Relaxed structures: In2GaAlO6

Biaxial strain was applied to In2GaAlO6 in the (001) plane. Positive strain is tensile. Indices refer to the conventional cell of the ordered crystal (Cm). The atoms and the rest of the lattice relaxed, so that the only stress is the imposed one.

In2GaAlO6 (Cm), +1% biaxial strain in the (001) plane, relaxed in PBE (VASP):
{"group": "Cm", "cell": {"a": 12.751, "b": 3.271, "c": 6.017, "beta": 98.99}, "sites": [["Al", "2a", 0.4073, 0.5, 0.1938], ["Ga", "2a", 0.3439, 0, 0.6817], ["In", "2a", 0.0725, 0, 0.8289], ["In", "2a", 0.1564, 0.5, 0.3503], ["O", "2a", 0.168, 0, 0.1287], ["O", "2a", 0.1867, 0, 0.6014], ["O", "2a", 0.3344, 0.5, 0.4293], ["O", "2a", 0.3567, 0.5, 0.8927], ["O", "2a", 0.4783, 0, 0.2133], ["O", "2a", 0.4959, 0, 0.6799]]}

In2GaAlO6 (Cm), +2% biaxial strain in the (001) plane, relaxed in PBE (VASP):
{"group": "Cm", "cell": {"a": 12.878, "b": 3.303, "c": 6.009, "beta": 99.93}, "sites": [["Al", "2a", 0.0911, 0, 0.8022], ["Ga", "2a", 0.1568, 0.5, 0.3126], ["In", "2a", 0.3412, 0, 0.6571], ["In", "2a", 0.4264, 0.5, 0.1809], ["O", "2a", 0.0067, 0.5, 0.3121], ["O", "2a", 0.0209, 0.5, 0.7803], ["O", "2a", 0.1451, 0, 0.1045], ["O", "2a", 0.1655, 0, 0.5708], ["O", "2a", 0.3134, 0.5, 0.4037], ["O", "2a", 0.333, 0.5, 0.8759]]}

In2GaAlO6 (Cm), +3% biaxial strain in the (001) plane, relaxed in PBE (VASP):
{"group": "Cm", "cell": {"a": 13.005, "b": 3.335, "c": 6.0, "beta": 100.88}, "sites": [["Al", "2a", 0.0897, 0, 0.7986], ["Ga", "2a", 0.1571, 0.5, 0.3076], ["In", "2a", 0.3394, 0, 0.6639], ["In", "2a", 0.4254, 0.5, 0.1914], ["O", "2a", 0.0085, 0.5, 0.3033], ["O", "2a", 0.0204, 0.5, 0.7735], ["O", "2a", 0.1465, 0, 0.1022], ["O", "2a", 0.1653, 0, 0.5712], ["O", "2a", 0.3131, 0.5, 0.4083], ["O", "2a", 0.3346, 0.5, 0.8801]]}

In2GaAlO6 (Cm), +3% biaxial strain in the (001) plane, other dimensions held, relaxed in PBE (VASP):
{"group": "Cm", "cell": {"a": 13.003, "b": 3.335, "c": 6.033, "beta": 98.4}, "sites": [["Al", "2a", 0.0898, 0, 0.8044], ["Ga", "2a", 0.1558, 0.5, 0.3144], ["In", "2a", 0.3404, 0, 0.6541], ["In", "2a", 0.4283, 0.5, 0.1783], ["O", "2a", 0.0052, 0.5, 0.3133], ["O", "2a", 0.022, 0.5, 0.7833], ["O", "2a", 0.1424, 0, 0.1053], ["O", "2a", 0.1658, 0, 0.5725], ["O", "2a", 0.312, 0.5, 0.4006], ["O", "2a", 0.3382, 0.5, 0.8739]]}
